Crystal record: CaAg2Zn2 (I4/mmm)

The starting structure is a calculated one from the Alexandria database (agm002915689).

How was it computed?
The DFT code relaxed the cell in PBEsol, with the DFT code's soft PAW datasets, plane waves to 420 eV, Gaussian smearing of 0.1 eV. A copy was also relaxed with the hybrid HSE06, the machine-learned potential SevenNet-l3i5 and r2SCAN.

Computing times, on virtual CPUs of a shared AMD EPYC server
Method | k-points | One run
PBEsol | 10×10×10 | 30 s on 1 CPU
r2SCAN | 10×10×10 | 26 s on 1 CPU
HSE06 | 8×8×8 | 35 s on 6 CPUs
SevenNet-l3i5 | n/a | under 1 s on 1 CPU
One run is the wall time to compute the 5-atom cell from scratch, at fixed geometry with those k-points, plus any analysis of its bands, orbitals and charges, which differs between methods.

HSE06 tends to make a metal's bands too wide and its moments too large, so a GGA is often nearer to measurement. The density of states is a broadened average over interpolated bands, and can be 20% or more from the value at the Fermi level itself.

Where are the atoms?
The crystal is tetragonal (I4/mmm). Its primitive cell in POSCAR format:
CaAg2Zn2
1.0
0 -4.1712 0
-4.1712 0 0
2.0856 -2.0856 -5.5832
Ca Zn Ag
1 2 2
Direct
0 0 0
0.3913 0.6087 0.2175
0.6087 0.3913 0.7825
0.75 0.75 0.5
0.25 0.25 0.5

What does the calculation predict?
Formation energy (eV/atom): PBEsol gives −0.196, HSE06 gives −0.168, SevenNet-l3i5 gives −0.255, r2SCAN gives −0.202
Volume per atom (Å³): PBEsol gives 19.43, HSE06 gives 20.88, SevenNet-l3i5 gives 20.78, r2SCAN gives 19.99
Bulk modulus (GPa): PBEsol gives 68, HSE06 gives 54, SevenNet-l3i5 gives 61, r2SCAN gives 65
Density of states at E_F (states/eV per atom): PBEsol gives 0.44, HSE06 gives 0.36, r2SCAN gives 0.41
Shear modulus (GPa): PBEsol gives 19, HSE06 gives 17, SevenNet-l3i5 gives 10, r2SCAN gives 19
Debye temperature from elasticity (K): PBEsol gives 210, HSE06 gives 201, SevenNet-l3i5 gives 159, r2SCAN gives 212

It has no band gap in PBEsol. It has none in HSE06 either.

What is known of its stability?
At 0 K, PBEsol finds no imaginary vibration at the zone centre.